Relaxed structures: Cs2Tl2Cl3F3

In Cs2Tl2Cl3F3, a fraction x of the Tl atoms was replaced by Ga. Every composition used one cell of 10 atoms with 2 of these sites, and the atoms and the lattice relaxed.

Cs2Tl2Cl3F3 (R3m), relaxed in PBE (GPAW):
{"group": "R3m", "cell": {"a": 7.453, "c": 18.12}, "sites": [["Cl", "9b", 0.0025, 0.5013, 0.7382], ["Cs", "3a", 0, 0, 0.2456], ["Cs", "3a", 0, 0, 0.773], ["F", "9b", 0.197, 0.394, 0.5809], ["Tl", "3a", 0, 0, 0.5346], ["Tl", "3a", 0, 0, 0.9894]]}
